Computed properties of NaCaTeI (R3m)

The starting structure is a calculated one from the Alexandria database (agm005190832).

Method
VASP relaxed the cell in r2SCAN, with PBE PAW potentials (Na_pv, Ca_sv, Te, I), a 450 eV cutoff, Gaussian smearing of 0.02 eV. That geometry also served for the hybrid HSE06 (VASP).

Computing times, on virtual CPUs of a shared Intel Xeon server
Method | k-points | One run
r2SCAN (VASP) | 7×7×7 | not given
SCAN (GPAW) | 7×7×7 | 7.1 min on 2 CPUs
mTASK (VASP) | 7×7×7 | not given
PBEsol0 (VASP) | 4×4×4 | not given
HSE06 (VASP) | 4×4×4 | not given
HSE06+BSE (VASP) | 7×7×7 | not given
One run is the wall time to compute the 4-atom cell from scratch, at fixed geometry with those k-points, plus any analysis of its bands, orbitals and charges, which differs between methods. The time of a method with +BSE in its name includes its semilocal bands and screening, but not the run whose gap it borrows.

Spin-orbit coupling is left out of the properties listed below, though the crystal holds I and Te. The formation energy's elemental references include the I2 molecule. For the thermal conductivity, force constants were fitted to randomly displaced supercells, with k-meshes of their own, for the phonons' Boltzmann equation with three-phonon, four-phonon and isotope scattering. The crystal is perfect, ordered and at its 0 K volume, and conduction and scattering by electrons are left out. With r2SCAN or PBEsol, half of about 90 measured crystals came within a fifth and nine in ten within a factor of 2, not counting the softest and most anharmonic, for which no value is given. Heat that tunnels between modes is added, by Wigner's formula. Where no program gave Born charges under r2SCAN, PBEsol's were used, which in eleven tests changed a value by up to 4%. Where vibrations are sensitive to thermal motion, as here, PBEsol has typically come out a sixth too low. A learned potential lacks long-range dipole forces, and is typically 10 to 25% from DFT.

Structure
data_NaCaTeI
_symmetry_space_group_name_H-M 'R3m'
_symmetry_Int_Tables_number 160
_cell_length_a 4.58
_cell_length_b 4.58
_cell_length_c 22.49
_cell_angle_alpha 90
_cell_angle_beta 90
_cell_angle_gamma 120
loop_
_atom_site_label
_atom_site_fract_x
_atom_site_fract_y
_atom_site_fract_z
Na1 0 0 0.0007
Ca1 0 0 0.5217
Te1 0 0 0.2592
I1 0 0 0.7648

Properties
Method | Band gap (eV) | Formation energy (eV/atom) | Volume per atom (Å³) | Mean lattice thermal conductivity at 300 K (W/(m K))
r2SCAN | 3.06 | −1.686 | 34.05 | 1.04
HSE06 | 3.42 | n/a | n/a | n/a

In r2SCAN the valence edge is mainly Te p; the conduction edge is mainly Ca d. mTASK in the program VASP disagrees on the band gap, giving 4.42 eV. Excitons were added by the Bethe-Salpeter equation (HSE06+BSE, in VASP), on r2SCAN bands moved rigidly to the gap of HSE06. In tests, such excitons' binding energies lay 10 to 90% above those of published calculations. The ions are held still. In a polar crystal their screening weakens the real binding, at times severalfold if it is well under 1 eV. The equation's k-mesh and limited bands can put its refractive index 5% off, or 10% near the absorption edge. HSE06's gap is often 1 to 3 eV too narrow in a wide-gap crystal, and about 1 eV in a thin film, which puts the excitons too low by as much, and an index up to 15% too high. In HSE06+BSE, the lowest direct exciton's binding energy is 0.48 eV and the mean refractive index at 589 nm is 2.44. The binding energy counts from the smallest direct gap, and that exciton is dark or weak.

Stability
At 0 K, PBEsol in the program VASP finds no imaginary vibration at the zone centre.